Relaxed structures: IrRhAl4

In IrRhAl4, one Rh atom in 4 was replaced by Li, Ni or Zn. All runs used one cell of 24 atoms, in which the atoms and the lattice relaxed.

Li substituting for Rh in IrRhAl4 (I4/mmm), 1 in 4, relaxed in PBE (GPAW):
{"group": "I4/mmm", "cell": {"a": 8.595, "c": 11.193}, "sites": [["Al", "16n", 0, 0.2486, 0.1251], ["Al", "16n", 0, 0.2536, 0.3731], ["Ir", "4c", 0, 0.5, 0], ["Ir", "4e", 0, 0, 0.2589], ["Li", "2b", 0, 0, 0.5], ["Rh", "2a", 0, 0, 0], ["Rh", "4d", 0, 0.5, 0.25]]}

Ni substituting for Rh in IrRhAl4 (I4/mmm), 1 in 4, relaxed in PBE (GPAW):
{"group": "I4/mmm", "cell": {"a": 8.557, "c": 11.156}, "sites": [["Al", "16n", 0, 0.2495, 0.3773], ["Al", "16n", 0, 0.2495, 0.1259], ["Ir", "4c", 0, 0.5, 0], ["Ir", "4e", 0, 0, 0.2565], ["Ni", "2b", 0, 0, 0.5], ["Rh", "2a", 0, 0, 0], ["Rh", "4d", 0, 0.5, 0.25]]}

Zn substituting for Rh in IrRhAl4 (I4/mmm), 1 in 4, relaxed in PBE (GPAW):
24
Lattice="-0.0047 -6.1122 -5.5397 0.0085 -6.099 5.5253 -6.099 0.0085 5.5253" pbc="T T T"
Ir -0.038 -6.172 -5.388
Al -1.553 -4.508 -1.383
Al -2.026 -7.23 -1.316
Rh -3.048 -3.065 -0.007
Al -1.106 -8.009 1.319
Al -4.359 -7.517 1.301
Al -4.988 -4.085 1.29
Al -1.602 -10.665 1.357
Al -1.651 -4.743 1.37
Al -1.56 -1.62 1.362
Ir -3.109 -9.1 2.75
Zn -6.087 -6.123 2.75
Rh -0.009 -6.097 2.757
Ir -3.015 -3.091 2.757
Al -1.573 -7.575 4.112
Al -1.363 -4.455 4.144
Al -4.671 -1.592 4.135
Al -4.201 -11.104 4.181
Al -4.692 -7.851 4.198
Al -4.486 -4.546 4.152
Ir -6.047 -6.072 5.362
Rh -3.041 -3.058 5.52
Al -4.506 -7.534 6.904
Al -4.63 -4.524 6.927
